Mn2Al (I4/mcm)

Mn2Al was built from Mn2B (I4/mcm) by replacing B by Al.

How was it computed?
The geometry is from r2SCAN (our DFT code, 500 eV cutoff) under symmetry constraints. Values from the hybrid HSE06 (our DFT code), PBEsol (our DFT code) and the machine-learned potential PET-OMat-S follow a separate relaxation.

Computing times, on virtual CPUs of a shared AMD EPYC server
Method | k-points | One run
r2SCAN (our DFT code) | 11×11×11 | 50 s on 1 CPU
PBEsol (our DFT code) | 11×11×11 | 40 s on 1 CPU
rSCAN (VASP) | 11×11×11 | not given
mBEEF (VASP) | 11×11×11 | not given
HSE06 (our DFT code) | 9×9×9 | 32 s on 6 CPUs
PET-OMat-S | n/a | under 1 s on 1 CPU
PBEsol+DMFT (w2dynamics) | 14×14×14 | not given
One run is the wall time to compute the 6-atom cell from scratch, at fixed geometry with those k-points, plus any analysis of its bands, orbitals and charges, which differs between methods. DMFT's k-points and times are for primitive cells, which can have fewer atoms, and one run covers its bands and all the iterations of its loop.

A machine-learned potential finds that this structure, once disturbed, distorts and gains at least 291 meV per atom. The properties listed below are for a state without spin. A further run found that under PBEsol a magnetic state lies lower, so the missing moment comes from the set-up and isn't that functional's prediction. Bulk Mn2Al was computed without spin, since parallel spins gain little or nothing in it. At its relaxed geometry under PBEsol, an antiparallel start keeps its moments and ends about 30 meV per magnetic atom lower, so the moment, gap and stability given are not the ground state's. The formation energy's elemental references include antiferromagnetic fcc Mn. HSE06 tends to make a metal's bands too wide and its moments too large, so a GGA is often nearer to measurement. The density of states is a broadened average over interpolated bands, and can be 20% or more from the value at the Fermi level itself.

Where are the atoms?
The crystal is tetragonal (I4/mcm). Its primitive cell in POSCAR format:
Mn2Al
1.0
-2.7626 2.7626 2.3998
2.7626 -2.7626 2.3998
2.7626 2.7626 -2.3998
Al Mn
2 4
Direct
0.25 0.25 0
0.75 0.75 0
0.6259 0.1259 0.7518
0.3741 0.8741 0.2482
0.1259 0.3741 0.5
0.8741 0.6259 0.5

What does the calculation predict?
Property | r2SCAN | HSE06 | PBEsol | PET-OMat-S
Formation energy (eV/atom) | 0.486 | n/a | 0.182 | 0.106
Volume per atom (Å³) | 12.21 | 12.34 | 12.08 | 13.01
Density of states at E_F (states/eV per atom) | 1.09 | 0.58 | 1.13 | n/a
Highest phonon at Γ (cm⁻¹) | 604 | n/a | 611 | 551

It has no band gap in r2SCAN, and the states at the Fermi level are mainly Mn d. It has none in HSE06 either. RPA@r2SCAN in the program VASP has no result, as it didn't converge within the allowed steps. Dynamical mean-field theory (PBEsol+DMFT in w2dynamics; U = 6 eV and J = 0.76 eV on Mn d) describes the paramagnet at 600 K. Such results depend on U and J. The paramagnet is a Fermi liquid. It has a mass enhancement of 1.9 and unscreened d moments of up to 0.7 μB.

What is known of its stability?
At 0 K, r2SCAN finds no imaginary vibration at the zone centre, though PBEsol finds almost no stiffness against one strain. In r2SCAN it is unstable against its elements, as long as it has no moment.